Computed properties of HfZr5In3N3 (Cm)

This crystal was built from Hf2GaN (R3m) by replacing 83.3% of the Hf by Zr in an ordered pattern, then replacing Ga by In.

Method
Structure relaxed by r2SCAN in our DFT code. Relaxed separately: the hybrid HSE06 (our DFT code) and PBEsol (our DFT code).

Computing times, on virtual CPUs of a shared AMD EPYC server
Method | k-points | One run
r2SCAN (our DFT code) | 6×6×4 | 2.2 min on 1 CPU
PBEsol (our DFT code) | 6×6×4 | 88 s on 1 CPU
r2SCAN+rVV10+SOC (our DFT code) | 6×6×4 | 3.4 min on 2 CPUs
HSE06 (our DFT code) | 6×6×4 | 2.2 min on 6 CPUs
HSEsol (our DFT code) | 6×6×4 | 1.9 min on 6 CPUs
One run is the wall time to compute the 12-atom cell from scratch, at fixed geometry with those k-points, plus any analysis of its bands, orbitals and charges, which differs between methods.

HSE06 tends to make a metal's bands too wide and its moments too large, so a GGA is often nearer to measurement. The density of states is a broadened average over interpolated bands, and can be 20% or more from the value at the Fermi level itself.

Structure
Monoclinic, Cm (No. 8), with a = 5.671 Å, b = 9.817 Å, c = 7.725 Å, β = 104.2°
N 2a (0.731, 0, 0.180), 4b (0.224, 0.165, 0.180)
In 2a (0.897, 0, 0.682), 4b (0.392, 0.165, 0.681)
Zr 4b (0.336, 0.332, 0.012), 2a (0.340, 0, 0.013), 4b (0.117, 0.333, 0.349)
Hf 2a (0.115, 0, 0.345)

Stability
At 0 K, r2SCAN finds no imaginary vibration at the zone centre.

Properties
Formation energy (eV/atom): r2SCAN gives −1.195, HSE06 gives −1.155, PBEsol gives −1.189
Volume per atom (Å³): r2SCAN gives 17.37, HSE06 gives 17.23, PBEsol gives 16.95
Bulk modulus (GPa): PBEsol gives 144
Density of states within 0.4 eV of E_F (states/eV per atom): r2SCAN gives 0.39, HSE06 gives 0.34, PBEsol gives 0.40
Shear modulus (GPa): PBEsol gives 87
Debye temperature from elasticity (K): PBEsol gives 415

It has no band gap in r2SCAN, and the states at the Fermi level are mainly Zr d. It has none in HSE06 or HSEsol either. GAM in the program VASP disagrees on the formation energy, giving −0.722 eV/atom.